Relaxed structures: CoPt3Ge2Si2

In CoPt3Ge2Si2, every Pt atom was replaced by Ni or Pd. Each began in the structure of CoPt3Ge2Si2, and the atoms and the lattice relaxed within its symmetry.

CoPt3Ge2Si2 (Pm), relaxed in r2SCAN:
{"group": "Pm", "cell": {"a": 5.518, "b": 3.563, "c": 6.008, "beta": 90.65}, "sites": [["Co", "1b", 0.5063, 0.5, 0.6987], ["Ge", "1a", 0.2026, 0, 0.5964], ["Ge", "1b", 0.3308, 0.5, 0.0665], ["Pt", "1a", 0.5089, 0, 0.3168], ["Pt", "1a", 0.9891, 0, 0.1942], ["Pt", "1b", 0.9835, 0.5, 0.8005], ["Si", "1a", 0.6716, 0, 0.9018], ["Si", "1b", 0.8073, 0.5, 0.4251]]}

CoNi3Ge2Si2 (Pm), relaxed in r2SCAN:
{"group": "Pm", "cell": {"a": 5.258, "b": 3.295, "c": 5.754, "beta": 90.08}, "sites": [["Co", "1b", 0.505, 0.5, 0.6923], ["Ge", "1a", 0.1929, 0, 0.5814], ["Ge", "1b", 0.317, 0.5, 0.0753], ["Ni", "1a", 0.517, 0, 0.3096], ["Ni", "1a", 0.9927, 0, 0.1922], ["Ni", "1b", 0.9833, 0.5, 0.81], ["Si", "1a", 0.6805, 0, 0.9158], ["Si", "1b", 0.8115, 0.5, 0.4234]]}

CoPd3Ge2Si2 (Pm), relaxed in PBEsol:
{"group": "Pm", "cell": {"a": 5.612, "b": 3.36, "c": 6.082, "beta": 90.51}, "sites": [["Co", "1b", 0.5054, 0.5, 0.6928], ["Ge", "1a", 0.2059, 0, 0.5872], ["Ge", "1b", 0.3265, 0.5, 0.0579], ["Pd", "1a", 0.5145, 0, 0.313], ["Pd", "1a", 0.9921, 0, 0.195], ["Pd", "1b", 0.9793, 0.5, 0.8102], ["Si", "1a", 0.6675, 0, 0.9072], ["Si", "1b", 0.8088, 0.5, 0.4366]]}

CoNi3Ge2Si2 (Pm), held on the lattice of CoPt3Ge2Si2, relaxed in PBEsol:
{"group": "Pm", "cell": {"a": 5.506, "b": 3.55, "c": 5.97, "beta": 90.66}, "sites": [["Co", "1b", 0.5124, 0.5, 0.6979], ["Ge", "1a", 0.2041, 0, 0.5876], ["Ge", "1b", 0.311, 0.5, 0.0786], ["Ni", "1a", 0.5143, 0, 0.3069], ["Ni", "1a", 0.9833, 0, 0.1979], ["Ni", "1b", 0.9861, 0.5, 0.8026], ["Si", "1a", 0.6877, 0, 0.9094], ["Si", "1b", 0.8012, 0.5, 0.4192]]}

CoNi3Ge2Si2 (Pm), held on the lattice of CoPt3Ge2Si2, relaxed in r2SCAN:
{"group": "Pm", "cell": {"a": 5.519, "b": 3.563, "c": 6.008, "beta": 90.64}, "sites": [["Co", "1b", 0.5146, 0.5, 0.7001], ["Ge", "1a", 0.2038, 0, 0.5846], ["Ge", "1b", 0.3127, 0.5, 0.0758], ["Ni", "1a", 0.5123, 0, 0.305], ["Ni", "1a", 0.9803, 0, 0.2012], ["Ni", "1b", 0.9891, 0.5, 0.7994], ["Si", "1a", 0.6866, 0, 0.9122], ["Si", "1b", 0.8007, 0.5, 0.4217]]}
